Relaxed structures: TiPdCuIn

One point defect at a time was put into TiPdCuIn: Ti-on-Cu antisite; In-on-Cu antisite; Ti-on-Pd antisite. The perfect cell has 32 atoms. Its lattice was held, and the atoms relaxed.

A neutral Ti-on-Cu antisite in TiPdCuIn (F-43m), 32-atom cell, relaxed in r2SCAN:
{"group": "F-43m", "cell": {"a": 12.62}, "sites": [["Cu", "4b", 0, 0, 0.5], ["Cu", "24g", 0.0005, 0.25, 0.25], ["In", "16e", 0.1238, 0.1238, 0.3762], ["In", "16e", 0.1279, 0.1279, 0.8721], ["Pd", "4c", 0.25, 0.25, 0.25], ["Pd", "4d", 0.25, 0.25, 0.75], ["Pd", "24f", 0, 0, 0.2458], ["Ti", "4a", 0, 0, 0], ["Ti", "16e", 0.124, 0.124, 0.624], ["Ti", "16e", 0.1266, 0.1266, 0.1266]]}

A neutral Ti-on-Cu antisite in TiPdCuIn (F-43m), 32-atom cell, relaxed in PBEsol:
{"group": "F-43m", "cell": {"a": 12.543}, "sites": [["Cu", "4b", 0, 0, 0.5], ["Cu", "24g", 0.0008, 0.25, 0.25], ["In", "16e", 0.1237, 0.1237, 0.3763], ["In", "16e", 0.1279, 0.1279, 0.8721], ["Pd", "4c", 0.25, 0.25, 0.25], ["Pd", "4d", 0.25, 0.25, 0.75], ["Pd", "24f", 0, 0, 0.2458], ["Ti", "4a", 0, 0, 0], ["Ti", "16e", 0.1241, 0.1241, 0.6241], ["Ti", "16e", 0.1263, 0.1263, 0.1263]]}

A neutral In-on-Cu antisite in TiPdCuIn (F-43m), 32-atom cell, relaxed in r2SCAN:
{"group": "F-43m", "cell": {"a": 12.62}, "sites": [["Cu", "4b", 0, 0, 0.5], ["Cu", "24g", 0, 0.25, 0.25], ["In", "4a", 0, 0, 0], ["In", "16e", 0.1239, 0.1239, 0.3761], ["In", "16e", 0.1301, 0.1301, 0.8699], ["Pd", "4c", 0.25, 0.25, 0.25], ["Pd", "4d", 0.25, 0.25, 0.75], ["Pd", "24f", 0, 0, 0.247], ["Ti", "16e", 0.1238, 0.1238, 0.6238], ["Ti", "16e", 0.1297, 0.1297, 0.1297]]}

A neutral In-on-Cu antisite in TiPdCuIn (F-43m), 32-atom cell, relaxed in PBEsol:
{"group": "F-43m", "cell": {"a": 12.543}, "sites": [["Cu", "4b", 0, 0, 0.5], ["Cu", "24g", 0, 0.25, 0.25], ["In", "4a", 0, 0, 0], ["In", "16e", 0.1239, 0.1239, 0.3761], ["In", "16e", 0.13, 0.13, 0.87], ["Pd", "4c", 0.25, 0.25, 0.25], ["Pd", "4d", 0.25, 0.25, 0.75], ["Pd", "24f", 0, 0, 0.2471], ["Ti", "16e", 0.1238, 0.1238, 0.6238], ["Ti", "16e", 0.1295, 0.1295, 0.1295]]}

A neutral Ti-on-Pd antisite in TiPdCuIn (F-43m), 32-atom cell, relaxed in r2SCAN:
{"group": "F-43m", "cell": {"a": 12.62}, "sites": [["Cu", "4a", 0, 0, 0], ["Cu", "4b", 0, 0, 0.5], ["Cu", "24g", 0.0065, 0.25, 0.75], ["In", "16e", 0.124, 0.124, 0.876], ["In", "16e", 0.1261, 0.1261, 0.3739], ["Pd", "4c", 0.25, 0.25, 0.25], ["Pd", "24f", 0, 0, 0.2498], ["Ti", "4d", 0.25, 0.25, 0.75], ["Ti", "16e", 0.1224, 0.1224, 0.6224], ["Ti", "16e", 0.1252, 0.1252, 0.1252]]}

A neutral Ti-on-Pd antisite in TiPdCuIn (F-43m), 32-atom cell, relaxed in PBEsol:
{"group": "F-43m", "cell": {"a": 12.543}, "sites": [["Cu", "4a", 0, 0, 0], ["Cu", "4b", 0, 0, 0.5], ["Cu", "24g", 0.0061, 0.25, 0.75], ["In", "16e", 0.124, 0.124, 0.876], ["In", "16e", 0.126, 0.126, 0.374], ["Pd", "4c", 0.25, 0.25, 0.25], ["Pd", "24f", 0, 0, 0.2499], ["Ti", "4d", 0.25, 0.25, 0.75], ["Ti", "16e", 0.1228, 0.1228, 0.6228], ["Ti", "16e", 0.125, 0.125, 0.125]]}
